Relaxed structures: Pb4Ga4GeS12

Biaxial strain was applied to Pb4Ga4GeS12 in the (001) plane. Positive strain is tensile. The atoms and the rest of the lattice relaxed, so that the only stress is the imposed one.

Pb4Ga4GeS12 (P-421c), relaxed in HSE06:
{"group": "P-42_1c", "cell": {"a": 12.839, "c": 6.26}, "sites": [["Ga", "8e", 0.1479, 0.764, 0.9598], ["Ge", "2a", 0, 0, 0], ["Pb", "8e", 0.0056, 0.3172, 0.4], ["S", "8e", 0.0201, 0.6401, 0.9677], ["S", "8e", 0.0918, 0.0981, 0.2239], ["S", "8e", 0.1888, 0.7928, 0.3111]]}

Pb4Ga4GeS12 (P-421c), relaxed in PBEsol:
{"group": "P-42_1c", "cell": {"a": 12.675, "c": 6.015}, "sites": [["Ga", "8e", 0.1476, 0.7654, 0.954], ["Ge", "2a", 0, 0, 0], ["Pb", "8e", 0.0089, 0.3173, 0.4191], ["S", "8e", 0.0171, 0.6411, 0.952], ["S", "8e", 0.0907, 0.0975, 0.2422], ["S", "8e", 0.1877, 0.7969, 0.3172]]}

Pb4Ga4GeS12 (P-421c), relaxed in r2SCAN:
{"group": "P-42_1c", "cell": {"a": 12.786, "c": 6.203}, "sites": [["Ga", "8e", 0.1479, 0.7641, 0.9571], ["Ge", "2a", 0, 0, 0], ["Pb", "8e", 0.0078, 0.3166, 0.4064], ["S", "8e", 0.019, 0.6406, 0.9643], ["S", "8e", 0.0922, 0.0967, 0.2295], ["S", "8e", 0.1898, 0.7942, 0.3096]]}

Pb4Ga4GeS12 (P-421c), relaxed in r2SCAN+rVV10:
{"group": "P-42_1c", "cell": {"a": 12.68, "c": 6.107}, "sites": [["Ga", "8e", 0.148, 0.7648, 0.9545], ["Ge", "2a", 0, 0, 0], ["Pb", "8e", 0.0096, 0.3163, 0.4148], ["S", "8e", 0.0177, 0.6411, 0.9604], ["S", "8e", 0.0919, 0.0958, 0.237], ["S", "8e", 0.1901, 0.7965, 0.3104]]}

Pb4Ga4GeS12 (P-421c), +1.2% biaxial strain in the (001) plane, relaxed in HSE06:
{"group": "P-42_1c", "cell": {"a": 12.994, "c": 6.211}, "sites": [["Ga", "8e", 0.1469, 0.7644, 0.9563], ["Ge", "2a", 0, 0, 0], ["Pb", "8e", 0.003, 0.3184, 0.3977], ["S", "8e", 0.0209, 0.6411, 0.9593], ["S", "8e", 0.0907, 0.0988, 0.2237], ["S", "8e", 0.1879, 0.7904, 0.3112]]}

Pb4Ga4GeS12 (P-421c), +1.2% biaxial strain in the (001) plane, relaxed in PBEsol:
{"group": "P-42_1c", "cell": {"a": 12.826, "c": 5.957}, "sites": [["Ga", "8e", 0.1465, 0.7656, 0.9509], ["Ge", "2a", 0, 0, 0], ["Pb", "8e", 0.0074, 0.3187, 0.418], ["S", "8e", 0.0181, 0.6414, 0.9387], ["S", "8e", 0.0896, 0.0985, 0.2419], ["S", "8e", 0.1861, 0.7942, 0.3189]]}

Pb4Ga4GeS12 (P-421c), +1.2% biaxial strain in the (001) plane, relaxed in r2SCAN:
{"group": "P-42_1c", "cell": {"a": 12.937, "c": 6.156}, "sites": [["Ga", "8e", 0.1469, 0.7643, 0.9541], ["Ge", "2a", 0, 0, 0], ["Pb", "8e", 0.0055, 0.3176, 0.4036], ["S", "8e", 0.0198, 0.6412, 0.9571], ["S", "8e", 0.0913, 0.0973, 0.2293], ["S", "8e", 0.1887, 0.7919, 0.3102]]}

Pb4Ga4GeS12 (P-421c), +1.2% biaxial strain in the (001) plane, relaxed in r2SCAN+rVV10:
{"group": "P-42_1c", "cell": {"a": 12.83, "c": 6.054}, "sites": [["Ga", "8e", 0.147, 0.7649, 0.9519], ["Ge", "2a", 0, 0, 0], ["Pb", "8e", 0.0078, 0.3173, 0.4127], ["S", "8e", 0.0185, 0.6414, 0.952], ["S", "8e", 0.091, 0.0965, 0.2368], ["S", "8e", 0.1889, 0.7941, 0.3119]]}

Pb4Ga4GeS12 (P-421c), +2.4% biaxial strain in the (001) plane, relaxed in HSE06:
{"group": "P-42_1c", "cell": {"a": 13.148, "c": 6.16}, "sites": [["Ga", "8e", 0.1461, 0.765, 0.9526], ["Ge", "2a", 0, 0, 0], ["Pb", "8e", 0.0001, 0.3196, 0.3952], ["S", "8e", 0.0217, 0.6424, 0.9504], ["S", "8e", 0.0896, 0.0994, 0.2236], ["S", "8e", 0.1872, 0.7882, 0.3111]]}

Pb4Ga4GeS12 (P-421c), +2.4% biaxial strain in the (001) plane, relaxed in PBEsol:
{"group": "P-42_1c", "cell": {"a": 12.978, "c": 5.914}, "sites": [["Ga", "8e", 0.1454, 0.7655, 0.9475], ["Ge", "2a", 0, 0, 0], ["Pb", "8e", 0.0059, 0.32, 0.4161], ["S", "8e", 0.0192, 0.6417, 0.9244], ["S", "8e", 0.0887, 0.0993, 0.241], ["S", "8e", 0.1846, 0.7915, 0.3196]]}

Pb4Ga4GeS12 (P-421c), +2.4% biaxial strain in the (001) plane, relaxed in r2SCAN:
{"group": "P-42_1c", "cell": {"a": 13.091, "c": 6.098}, "sites": [["Ga", "8e", 0.1459, 0.7648, 0.9503], ["Ge", "2a", 0, 0, 0], ["Pb", "8e", 0.0031, 0.3188, 0.4028], ["S", "8e", 0.0206, 0.642, 0.9464], ["S", "8e", 0.0902, 0.0979, 0.2296], ["S", "8e", 0.1877, 0.7896, 0.3107]]}

Pb4Ga4GeS12 (P-421c), +2.4% biaxial strain in the (001) plane, relaxed in r2SCAN+rVV10:
{"group": "P-42_1c", "cell": {"a": 12.983, "c": 5.998}, "sites": [["Ga", "8e", 0.146, 0.7653, 0.9488], ["Ge", "2a", 0, 0, 0], ["Pb", "8e", 0.006, 0.3185, 0.4126], ["S", "8e", 0.0196, 0.642, 0.9393], ["S", "8e", 0.09, 0.0973, 0.2365], ["S", "8e", 0.1875, 0.7917, 0.3133]]}

Pb4Ga4GeS12 (P-421c), +3.6% biaxial strain in the (001) plane, relaxed in HSE06:
{"group": "P-42_1c", "cell": {"a": 13.302, "c": 6.123}, "sites": [["Ga", "8e", 0.1455, 0.7656, 0.9489], ["Ge", "2a", 0, 0, 0], ["Pb", "8e", 0.0029, 0.6796, 0.3923], ["S", "8e", 0.0228, 0.6436, 0.9419], ["S", "8e", 0.0886, 0.0999, 0.2232], ["S", "8e", 0.1868, 0.7862, 0.3104]]}

Pb4Ga4GeS12 (P-421c), +3.6% biaxial strain in the (001) plane, relaxed in PBEsol:
{"group": "P-42_1c", "cell": {"a": 13.13, "c": 5.887}, "sites": [["Ga", "8e", 0.1444, 0.7654, 0.9442], ["Ge", "2a", 0, 0, 0], ["Pb", "8e", 0.0039, 0.3211, 0.4115], ["S", "8e", 0.0203, 0.642, 0.9149], ["S", "8e", 0.0882, 0.0999, 0.2397], ["S", "8e", 0.1834, 0.7888, 0.3193]]}

Pb4Ga4GeS12 (P-421c), +3.6% biaxial strain in the (001) plane, relaxed in r2SCAN:
{"group": "P-42_1c", "cell": {"a": 13.244, "c": 6.068}, "sites": [["Ga", "8e", 0.1453, 0.7651, 0.9472], ["Ge", "2a", 0, 0, 0], ["Pb", "8e", 0.0005, 0.3197, 0.398], ["S", "8e", 0.0218, 0.6429, 0.9392], ["S", "8e", 0.0895, 0.0985, 0.2285], ["S", "8e", 0.187, 0.7875, 0.3104]]}

Pb4Ga4GeS12 (P-421c), +3.6% biaxial strain in the (001) plane, relaxed in r2SCAN+rVV10:
{"group": "P-42_1c", "cell": {"a": 13.135, "c": 5.964}, "sites": [["Ga", "8e", 0.1452, 0.7654, 0.9456], ["Ge", "2a", 0, 0, 0], ["Pb", "8e", 0.0038, 0.3194, 0.4078], ["S", "8e", 0.0207, 0.6425, 0.9317], ["S", "8e", 0.0893, 0.0978, 0.2357], ["S", "8e", 0.1865, 0.7894, 0.3135]]}

Pb4Ga4GeS12 (P-421c), +3.6% biaxial strain in the (001) plane, other dimensions held, relaxed in HSE06:
{"group": "P-42_1c", "cell": {"a": 13.302, "c": 6.258}, "sites": [["Ga", "8e", 0.146, 0.7649, 0.9515], ["Ge", "2a", 0, 0, 0], ["Pb", "8e", 0.0035, 0.6803, 0.3859], ["S", "8e", 0.0235, 0.6429, 0.9509], ["S", "8e", 0.0894, 0.0999, 0.2174], ["S", "8e", 0.1877, 0.7858, 0.3063]]}

Pb4Ga4GeS12 (P-421c), +3.6% biaxial strain in the (001) plane, other dimensions held, relaxed in PBEsol:
{"group": "P-42_1c", "cell": {"a": 13.13, "c": 6.016}, "sites": [["Ga", "8e", 0.145, 0.765, 0.9488], ["Ge", "2a", 0, 0, 0], ["Pb", "8e", 0.0023, 0.321, 0.4035], ["S", "8e", 0.0201, 0.6419, 0.9338], ["S", "8e", 0.0889, 0.1004, 0.233], ["S", "8e", 0.1846, 0.7887, 0.3167]]}

Pb4Ga4GeS12 (P-421c), +3.6% biaxial strain in the (001) plane, other dimensions held, relaxed in r2SCAN:
{"group": "P-42_1c", "cell": {"a": 13.244, "c": 6.207}, "sites": [["Ga", "8e", 0.1458, 0.7644, 0.9507], ["Ge", "2a", 0, 0, 0], ["Pb", "8e", 0.0003, 0.6808, 0.392], ["S", "8e", 0.0222, 0.6422, 0.95], ["S", "8e", 0.0904, 0.0986, 0.2223], ["S", "8e", 0.1879, 0.787, 0.307]]}

Pb4Ga4GeS12 (P-421c), +3.6% biaxial strain in the (001) plane, other dimensions held, relaxed in r2SCAN+rVV10:
{"group": "P-42_1c", "cell": {"a": 13.135, "c": 6.107}, "sites": [["Ga", "8e", 0.1458, 0.7647, 0.9501], ["Ge", "2a", 0, 0, 0], ["Pb", "8e", 0.0026, 0.3189, 0.401], ["S", "8e", 0.0209, 0.642, 0.9467], ["S", "8e", 0.0904, 0.0979, 0.2292], ["S", "8e", 0.1876, 0.7892, 0.3105]]}
